Magnetic moments of Ca2NiO3F (P4/nmm)

The starting structure is that of Sr2FeO3F (P4/nmm), with Fe replaced by Ni, and Sr replaced by Ca.

Method
VASP relaxed the atoms and the lattice in PBE+U, with PBE PAW potentials (O, F, Ca_pv, Ni_pv), a 520 eV cutoff, Gaussian smearing of 0.05 eV, U = 6.2 eV on Ni d and 6×6×2 k-points along the computed cell's own vectors. r2SCAN was run once at that geometry, with no U, from the same starting spins. The spins are collinear and spin–orbit coupling is left out, so no moment has an orbital part. An atom's moment is the part within a sphere round it, so the atoms' moments needn't add up to the cell's. In a test, such moments on V to Ni lay typically 0.2 to 0.4 μB from measured ordered moments. In a test, a search of spin orders like the one below ended with antiparallel spins for three in four known antiferromagnets, and with parallel ones for seven in eight ferromagnets.

Computing times, on virtual CPUs of a shared server
Method | k-points | Work | Runs | Total CPU time
PBE+U (VASP) | 6×6×2 | 1 cell of 14 atoms, relaxed | 16 | 12 h
r2SCAN (VASP) | 6×6×2 | 1 cell of 14 atoms, fixed geometry | 1 | 32 min
A total includes any relaxation, mostly from another method's geometry, and further runs for band edges, spin states, other properties or references, whose cells and meshes can differ.

In a metal, r2SCAN tends to overstate moments. The PBE+U formation energy is against the pure elements, each relaxed by the same method but with no U on Ni. It includes the fitted corrections of Wang et al. (2021) that the Materials Project uses: −0.687 eV for each O, −0.462 eV for each F and −2.541 eV for each Ni. In a test on known compounds, such values lay typically 0.05 eV per atom from measured enthalpies, and over 0.18 in one case of ten. It doesn't show whether the crystal is stable against other compounds.

Results
Net spin moment of the 14-atom cell: PBE+U gives 2.01 μB, r2SCAN gives 2.00 μB
Formation energy: PBE+U gives −2.634 eV/atom
Volume: PBE+U gives 12.37 Å³ per atom

In PBE+U the state given has parallel spins, and no gap or one of under 0.1 eV. Its spins started with sizes of 1 μB on Ni. The crystal was first relaxed from a start with parallel spins, and two other patterns of signs were then tried at that geometry. The first state is the one given. The nearest other had antiparallel spins that cancel, and lay within 1 meV per atom of Ni of it, above or below. So small a difference leaves the true order open. The relaxation kept the symmetry of the atoms and their starting spins. Any distortions of under 0.02 Å were then averaged out.

Structure
The crystal is tetragonal (P4/nmm). Its 14-atom cell in JSON:
{"lattice_angstrom": [[3.7246, 0.0, 0.0], [0.0, 3.7246, 0.0], [0.0, 0.0, 12.4805]], "species": ["O", "O", "O", "O", "O", "O", "F", "F", "Ca", "Ca", "Ca", "Ca", "Ni", "Ni"], "fractional": [[0.0, 0.0, 0.2579], [0.0, 0.0, 0.7421], [0.5, 0.5, 0.2579], [0.5, 0.5, 0.7421], [0.5, 0.0, 0.0777], [0.0, 0.5, 0.9223], [0.5, 0.0, 0.4386], [0.0, 0.5, 0.5614], [0.0, 0.5, 0.1022], [0.5, 0.0, 0.8978], [0.0, 0.5, 0.3768], [0.5, 0.0, 0.6232], [0.5, 0.0, 0.2337], [0.0, 0.5, 0.7663]]}

Spin moments in μB, in the same order of atoms:
PBE+U: −0.14 −0.14 −0.14 −0.14 −0.04 −0.04 0.01 0.01 0.01 0.01 0.01 0.01 1.33 1.33
r2SCAN: −0.03 −0.03 −0.03 −0.03 0.10 0.10 0.01 0.01 0.02 0.02 0.00 0.00 0.91 0.91